Relaxed structures: NaMgTeI

In NaMgTeI, every Na atom was replaced by Li, K or Rb. Each began in the structure of NaMgTeI, and the atoms and the lattice relaxed within its symmetry.

NaMgTeI (P3m1), relaxed in PBEsol (VASP):
{"group": "P3m1", "cell": {"a": 4.486, "c": 7.61}, "sites": [["I", "1b", "1/3", "2/3", 0.7751], ["Mg", "1b", "1/3", "2/3", 0.4145], ["Na", "1a", 0, 0, 0.0023], ["Te", "1c", "2/3", "1/3", 0.2747]]}

NaMgTeI (P3m1), relaxed in LDA (Quantum ESPRESSO):
{"group": "P3m1", "cell": {"a": 4.417, "c": 7.477}, "sites": [["I", "1b", "1/3", "2/3", 0.7777], ["Mg", "1b", "1/3", "2/3", 0.4147], ["Na", "1a", 0, 0, 0.0029], ["Te", "1c", "2/3", "1/3", 0.2714]]}

NaMgTeI (P3m1), relaxed in mBEEF (VASP):
{"group": "P3m1", "cell": {"a": 4.513, "c": 7.617}, "sites": [["I", "1b", "1/3", "2/3", 0.7746], ["Mg", "1b", "1/3", "2/3", 0.4133], ["Na", "1a", 0, 0, 0.0002], ["Te", "1c", "2/3", "1/3", 0.2787]]}

LiMgTeI (P3m1), relaxed in PBEsol (VASP):
{"group": "P3m1", "cell": {"a": 4.367, "c": 7.214}, "sites": [["I", "1b", "1/3", "2/3", 0.7979], ["Li", "1a", 0, 0, 0.9964], ["Mg", "1b", "1/3", "2/3", 0.4156], ["Te", "1c", "2/3", "1/3", 0.2568]]}

LiMgTeI (P3m1), relaxed in mBEEF (VASP):
{"group": "P3m1", "cell": {"a": 4.409, "c": 7.306}, "sites": [["I", "1b", "1/3", "2/3", 0.794], ["Li", "1a", 0, 0, 0.9933], ["Mg", "1b", "1/3", "2/3", 0.4137], ["Te", "1c", "2/3", "1/3", 0.2657]]}

KMgTeI (P3m1), relaxed in PBEsol (VASP):
{"group": "P3m1", "cell": {"a": 4.576, "c": 8.248}, "sites": [["I", "1b", "1/3", "2/3", 0.7488], ["K", "1a", 0, 0, 0.0056], ["Mg", "1b", "1/3", "2/3", 0.4171], ["Te", "1c", "2/3", "1/3", 0.2952]]}

KMgTeI (P3m1), relaxed in mBEEF (VASP):
{"group": "P3m1", "cell": {"a": 4.632, "c": 8.336}, "sites": [["I", "1b", "1/3", "2/3", 0.7454], ["K", "1a", 0, 0, 0.0049], ["Mg", "1b", "1/3", "2/3", 0.4163], ["Te", "1c", "2/3", "1/3", 0.3001]]}

RbMgTeI (P3m1), relaxed in PBEsol (VASP):
{"group": "P3m1", "cell": {"a": 4.612, "c": 8.551}, "sites": [["I", "1b", "1/3", "2/3", 0.7384], ["Mg", "1b", "1/3", "2/3", 0.4185], ["Rb", "1a", 0, 0, 0.0063], ["Te", "1c", "2/3", "1/3", 0.3035]]}

RbMgTeI (P3m1), relaxed in LDA (Quantum ESPRESSO):
{"group": "P3m1", "cell": {"a": 4.536, "c": 8.4}, "sites": [["I", "1b", "1/3", "2/3", 0.7405], ["Mg", "1b", "1/3", "2/3", 0.4184], ["Rb", "1a", 0, 0, 0.007], ["Te", "1c", "2/3", "1/3", 0.3007]]}

RbMgTeI (P3m1), relaxed in mBEEF (VASP):
{"group": "P3m1", "cell": {"a": 4.675, "c": 8.67}, "sites": [["I", "1b", "1/3", "2/3", 0.7345], ["Mg", "1b", "1/3", "2/3", 0.418], ["Rb", "1a", 0, 0, 0.0054], ["Te", "1c", "2/3", "1/3", 0.3088]]}
